Computed properties of HfWPt4 (Pmmm)

This crystal was built from NbMoPt4 (Pmmm) by replacing Nb by Hf, then replacing Mo by W.

Method
Our DFT code relaxed the cell in PBEsol, with our DFT code's soft PAW datasets, plane waves to 420 eV, Gaussian smearing of 0.1 eV. A copy was also relaxed with the hybrid HSE06 (our DFT code), the machine-learned potential PET-OMat-S and r2SCAN-L (VASP).

Computing times, on virtual CPUs of a shared AMD EPYC server
Method | k-points | One run
PBEsol (our DFT code) | 14×10×5 | 62 s on 1 CPU
r2SCAN-L (VASP) | 14×10×5 | not given
r2SCAN (our DFT code) | 14×10×5 | 48 s on 1 CPU
HSE06 (our DFT code) | 11×8×4 | 46 s on 6 CPUs
PET-OMat-S | n/a | under 1 s on 1 CPU
One run is the wall time to compute the 6-atom cell from scratch, at fixed geometry with those k-points, plus any analysis of its bands, orbitals and charges, which differs between methods.

HSE06 tends to make a metal's bands too wide and its moments too large, so a GGA is often nearer to measurement. r2SCAN-L is an orbital-free form of r2SCAN, which takes the density's Laplacian in place of the kinetic energy density. The density of states is a broadened average over interpolated bands, and can be 20% or more from the value at the Fermi level itself.

Structure
Orthorhombic, Pmmm (No. 47), with a = 2.854 Å, b = 3.874 Å, c = 8.504 Å
Hf 1a (0, 0, 0)
W 1h (1/2, 1/2, 1/2)
Pt 2q (0, 0, 0.341), 2t (1/2, 1/2, 0.170)

Properties
Property | PBEsol | HSE06 | PET-OMat-S | r2SCAN-L
Formation energy (eV/atom) | −0.675 | −0.758 | −0.680 | −0.640
Volume per atom (Å³) | 15.67 | 15.84 | 16.20 | 16.22
Bulk modulus (GPa) | 271 | n/a | 239 | n/a
Density of states at E_F (states/eV per atom) | 0.51 | 0.37 | n/a | 0.50
Shear modulus (GPa) | 114 | n/a | 107 | n/a
Debye temperature from elasticity (K) | 317 | n/a | 308 | n/a
Highest phonon at Γ (cm⁻¹) | 182 | 187 | 175 | n/a

It has no band gap in PBEsol, and the states at the Fermi level are mainly Pt d and W d. It has none in HSE06 either.

Stability
At 0 K, PBEsol finds no imaginary vibration at the zone centre, though PET-OMat-S finds it unstable, with imaginary vibration in a supercell of 48 atoms (down to 46i cm⁻¹).